Relaxed structures: RbK2Bi

In RbK2Bi, one Rb atom in 8 was replaced by Sr or Ba. All runs used one cell of 32 atoms, in which the atoms and the lattice relaxed.

RbK2Bi (Fm-3m), relaxed in PBEsol:
{"group": "Fm-3m", "cell": {"a": 8.618}, "sites": [["Bi", "4b", 0, 0, 0.5], ["K", "8c", 0.25, 0.25, 0.25], ["Rb", "4a", 0, 0, 0]]}

Sr substituting for Rb in RbK2Bi (Fm-3m), 1 in 8, spin-polarized, relaxed in PBEsol:
32
Lattice="0.1319 8.7688 8.7328 8.769 0.1319 8.7329 8.777 8.7768 0.1239" pbc="T T T"
Sr 0.761 0.762 0.752
K 6.682 6.702 2.008
K 2.693 2.692 2.651
Bi 8.898 8.886 4.221
Rb 8.459 4.345 4.308
Rb 4.305 8.459 4.346
Bi 4.653 4.654 4.618
K 11.004 11.016 6.542
K 6.682 2.008 6.637
K 10.785 6.586 6.571
K 6.601 10.784 6.556
K 2.008 6.662 6.657
K 6.751 6.752 6.684
Rb 4.413 4.374 8.432
Bi 8.862 4.24 8.838
Bi 12.971 8.806 8.751
Bi 4.24 8.873 8.827
Bi 8.795 12.97 8.762
Rb 9.053 9.052 8.974
K 6.609 6.624 10.748
K 10.981 6.57 10.92
K 6.571 10.968 10.932
K 15.136 11.01 10.978
K 11.09 11.09 11.008
K 11.028 15.136 10.961
Bi 8.825 8.814 12.905
Bi 13.256 13.255 13.175
Rb 17.193 13.319 13.248
Rb 13.296 17.193 13.272
K 11.034 11.051 15.075
K 15.831 15.831 15.726
Rb 13.376 13.351 17.112

Ba substituting for Rb in RbK2Bi (Fm-3m), 1 in 8, spin-polarized, relaxed in PBEsol:
32
Lattice="0.0649 8.7538 8.6642 8.7306 0.0661 8.6631 8.7466 8.7686 0.0501" pbc="T T T"
Rb 4.302 4.295 0.353
K 1.977 1.995 2.031
K 6.493 6.569 2.423
Bi 4.297 4.322 4.299
Rb 0.333 4.471 4.307
Rb 4.4 0.363 4.379
Bi 8.741 8.762 4.474
K 6.593 2.496 6.496
K 6.454 6.48 6.452
K 2.465 6.587 6.52
K 11.046 6.647 6.569
K 6.645 11.099 6.56
K 10.906 10.989 6.686
Rb 8.486 8.512 8.451
Bi 13.38 8.8 8.648
Bi 8.768 4.559 8.717
Bi 4.523 8.828 8.686
Bi 8.741 13.441 8.677
Rb 13.142 13.128 8.986
K 10.817 10.854 10.788
K 6.554 6.621 10.934
K 10.977 6.824 10.862
K 6.781 10.991 10.88
K 15.513 11.014 10.881
K 11.011 15.579 10.85
Bi 12.987 13.036 12.882
Rb 9.091 13.335 13.019
Rb 13.219 9.14 13.125
Bi 8.705 8.728 13.279
K 14.983 15.038 14.913
K 10.908 11.001 15.355
Ba 17.009 17.067 16.899
